Relaxed structures: NiAl

Shear strain was applied to NiAl between [001] and [110]. The strain is the decrease of the right angle between them, in hundredths of a radian. Only the atoms relaxed in the strained cells.

NiAl (Pm-3m), relaxed in HSEsol (our DFT code):
{"group": "Pm-3m", "cell": {"a": 2.846}, "sites": [["Al", "1b", 0.5, 0.5, 0.5], ["Ni", "1a", 0, 0, 0]]}

NiAl (Pm-3m), +2.25% shear strain between [001] and [110], relaxed in r2SCAN (our DFT code):
{"group": "C2/m", "cell": {"a": 4.049, "b": 4.049, "c": 2.863, "beta": 91.29}, "sites": [["Al", "2d", 0, 0.5, 0.5], ["Ni", "2a", 0, 0, 0]]}

NiAl (Pm-3m), +2.25% shear strain between [001] and [110], relaxed in PBEsol (our DFT code):
{"group": "C2/m", "cell": {"a": 4.047, "b": 4.047, "c": 2.862, "beta": 91.29}, "sites": [["Al", "2d", 0, 0.5, 0.5], ["Ni", "2a", 0, 0, 0]]}

NiAl (Pm-3m), +2.25% shear strain between [001] and [110], relaxed in optB88-vdW (VASP):
{"group": "C2/m", "cell": {"a": 4.082, "b": 4.082, "c": 2.887, "beta": 91.29}, "sites": [["Al", "2d", 0, 0.5, 0.5], ["Ni", "2a", 0, 0, 0]]}

NiAl (Pm-3m), +2.25% shear strain between [001] and [110], relaxed in r2SCAN+rVV10 (VASP):
{"group": "C2/m", "cell": {"a": 4.04, "b": 4.039, "c": 2.857, "beta": 91.29}, "sites": [["Al", "2d", 0, 0.5, 0.5], ["Ni", "2a", 0, 0, 0]]}

NiAl (Pm-3m), +2.25% shear strain between [001] and [110], relaxed in HSE06 (our DFT code):
{"group": "C2/m", "cell": {"a": 4.055, "b": 4.054, "c": 2.867, "beta": 91.29}, "sites": [["Al", "2d", 0, 0.5, 0.5], ["Ni", "2a", 0, 0, 0]]}

NiAl (Pm-3m), +2.25% shear strain between [001] and [110], relaxed in HSEsol (our DFT code):
{"group": "C2/m", "cell": {"a": 4.024, "b": 4.024, "c": 2.846, "beta": 91.29}, "sites": [["Al", "2d", 0, 0.5, 0.5], ["Ni", "2a", 0, 0, 0]]}

NiAl (Pm-3m), +4.5% shear strain between [001] and [110], relaxed in r2SCAN (our DFT code):
{"group": "C2/m", "cell": {"a": 4.05, "b": 4.049, "c": 2.864, "beta": 92.58}, "sites": [["Al", "2d", 0, 0.5, 0.5], ["Ni", "2a", 0, 0, 0]]}

NiAl (Pm-3m), +4.5% shear strain between [001] and [110], relaxed in PBEsol (our DFT code):
{"group": "C2/m", "cell": {"a": 4.048, "b": 4.047, "c": 2.862, "beta": 92.58}, "sites": [["Al", "2d", 0, 0.5, 0.5], ["Ni", "2a", 0, 0, 0]]}

NiAl (Pm-3m), +4.5% shear strain between [001] and [110], relaxed in optB88-vdW (VASP):
{"group": "C2/m", "cell": {"a": 4.083, "b": 4.082, "c": 2.887, "beta": 92.58}, "sites": [["Al", "2d", 0, 0.5, 0.5], ["Ni", "2a", 0, 0, 0]]}

NiAl (Pm-3m), +4.5% shear strain between [001] and [110], relaxed in HSE06 (our DFT code):
{"group": "C2/m", "cell": {"a": 4.055, "b": 4.054, "c": 2.868, "beta": 92.58}, "sites": [["Al", "2d", 0, 0.5, 0.5], ["Ni", "2a", 0, 0, 0]]}

NiAl (Pm-3m), +6.75% shear strain between [001] and [110], relaxed in r2SCAN (our DFT code):
{"group": "C2/m", "cell": {"a": 4.051, "b": 4.049, "c": 2.864, "beta": 93.87}, "sites": [["Al", "2d", 0, 0.5, 0.5], ["Ni", "2a", 0, 0, 0]]}

NiAl (Pm-3m), +6.75% shear strain between [001] and [110], relaxed in PBEsol (our DFT code):
{"group": "C2/m", "cell": {"a": 4.049, "b": 4.047, "c": 2.863, "beta": 93.87}, "sites": [["Al", "2d", 0, 0.5, 0.5], ["Ni", "2a", 0, 0, 0]]}

NiAl (Pm-3m), +6.75% shear strain between [001] and [110], relaxed in optB88-vdW (VASP):
{"group": "C2/m", "cell": {"a": 4.084, "b": 4.082, "c": 2.888, "beta": 93.87}, "sites": [["Al", "2d", 0, 0.5, 0.5], ["Ni", "2a", 0, 0, 0]]}

NiAl (Pm-3m), +6.75% shear strain between [001] and [110], relaxed in r2SCAN+rVV10 (VASP):
{"group": "C2/m", "cell": {"a": 4.042, "b": 4.039, "c": 2.858, "beta": 93.87}, "sites": [["Al", "2d", 0, 0.5, 0.5], ["Ni", "2a", 0, 0, 0]]}

NiAl (Pm-3m), +6.75% shear strain between [001] and [110], relaxed in HSE06 (our DFT code):
{"group": "C2/m", "cell": {"a": 4.057, "b": 4.054, "c": 2.868, "beta": 93.87}, "sites": [["Al", "2d", 0, 0.5, 0.5], ["Ni", "2a", 0, 0, 0]]}

NiAl (Pm-3m), +6.75% shear strain between [001] and [110], relaxed in HSEsol (our DFT code):
{"group": "C2/m", "cell": {"a": 4.027, "b": 4.024, "c": 2.847, "beta": 93.87}, "sites": [["Al", "2d", 0, 0.5, 0.5], ["Ni", "2a", 0, 0, 0]]}
